Relaxed structures: Zr3Pt4As4

In Zr3Pt4As4, a fraction x of the Pt atoms was replaced by Pd. Every composition used one cell of 11 atoms with 4 of these sites, and the atoms and the lattice relaxed.

Zr3Pt4As4 (I-42m), relaxed in HSE06:
{"group": "I-42m", "cell": {"a": 6.134, "c": 12.025}, "sites": [["As", "4c", 0, 0.5, 0], ["As", "4e", 0, 0, 0.2592], ["Pt", "8i", 0.2439, 0.2439, 0.8718], ["Zr", "2a", 0, 0, 0], ["Zr", "4d", 0, 0.5, 0.25]]}

Zr3PdPt3As4 (Cm), relaxed in PBEsol:
{"group": "Cm", "cell": {"a": 8.628, "b": 8.638, "c": 7.356, "beta": 125.56}, "sites": [["As", "2a", 0.2409, 0.5, 0.4824], ["As", "2a", 0.2585, 0, 0.5166], ["As", "4b", 0.2518, 0.2479, 0.999], ["Pd", "2a", 0.1256, 0.5, 0.7505], ["Pt", "2a", 0.115, 0, 0.7417], ["Pt", "4b", 0.1289, 0.244, 0.2553], ["Zr", "2a", 0.4963, 0.5, 0.9975], ["Zr", "4b", 0.0011, 0.2528, 0.5014]]}

Zr3PdPt3As4 (Cm), relaxed in r2SCAN:
{"group": "Cm", "cell": {"a": 8.688, "b": 8.701, "c": 7.398, "beta": 125.53}, "sites": [["As", "2a", 0.242, 0.5, 0.4838], ["As", "2a", 0.2591, 0, 0.5182], ["As", "4b", 0.2477, 0.2526, 0.001], ["Pd", "2a", 0.3742, 0, 0.2503], ["Pt", "2a", 0.387, 0.5, 0.2598], ["Pt", "4b", 0.3702, 0.2571, 0.7432], ["Zr", "2a", 0.0038, 0, 0.0024], ["Zr", "4b", 0.499, 0.2471, 0.4985]]}

Zr3Pd2Pt2As4 (Fmm2), relaxed in PBEsol:
{"group": "Fmm2", "cell": {"a": 8.601, "b": 8.618, "c": 11.953}, "sites": [["As", "4a", 0, 0, 0.2567], ["As", "4a", 0, 0, 0.7431], ["As", "8b", 0.25, 0.25, 0.4989], ["Pd", "8d", 0.2499, 0, 0.8739], ["Pt", "8c", 0, 0.2441, 0.1273], ["Zr", "4a", 0, 0, 0.9975], ["Zr", "8b", 0.25, 0.25, 0.2513]]}

Zr3Pd2Pt2As4 (Fmm2), relaxed in r2SCAN:
{"group": "Fmm2", "cell": {"a": 8.662, "b": 8.685, "c": 12.024}, "sites": [["As", "4a", 0, 0, 0.2563], ["As", "4a", 0, 0, 0.7427], ["As", "8b", 0.25, 0.25, 0.499], ["Pd", "8d", 0.249, 0, 0.8733], ["Pt", "8c", 0, 0.2429, 0.128], ["Zr", "4a", 0, 0, 0.9977], ["Zr", "8b", 0.25, 0.25, 0.2513]]}

Zr3Pd3PtAs4 (Cm), relaxed in PBEsol:
{"group": "Cm", "cell": {"a": 8.588, "b": 8.581, "c": 7.328, "beta": 125.52}, "sites": [["As", "2a", 0.2439, 0.5, 0.4898], ["As", "2a", 0.2554, 0, 0.5098], ["As", "4b", 0.2529, 0.2481, 0.0011], ["Pd", "2a", 0.1257, 0.5, 0.7519], ["Pd", "4b", 0.1272, 0.2503, 0.2516], ["Pt", "2a", 0.1162, 0, 0.743], ["Zr", "2a", 0.499, 0.5, 0.0025], ["Zr", "4b", 0.4998, 0.2473, 0.4988]]}

Zr3Pd3PtAs4 (Cm), relaxed in r2SCAN:
{"group": "Cm", "cell": {"a": 8.656, "b": 8.647, "c": 7.373, "beta": 125.52}, "sites": [["As", "2a", 0.2445, 0.5, 0.4904], ["As", "2a", 0.2551, 0, 0.5098], ["As", "4b", 0.2533, 0.2476, 0.0011], ["Pd", "2a", 0.1259, 0.5, 0.751], ["Pd", "4b", 0.1278, 0.2495, 0.2526], ["Pt", "2a", 0.1142, 0, 0.7414], ["Zr", "2a", 0.4988, 0.5, 0.0023], ["Zr", "4b", 0.4997, 0.2473, 0.4988]]}

Zr3Pd4As4 (I-42m), relaxed in HSE06:
{"group": "I-42m", "cell": {"a": 6.08, "c": 11.935}, "sites": [["As", "4c", 0, 0.5, 0], ["As", "4e", 0, 0, 0.2513], ["Pd", "8i", 0.2477, 0.2477, 0.3746], ["Zr", "2a", 0, 0, 0], ["Zr", "4d", 0, 0.5, 0.25]]}
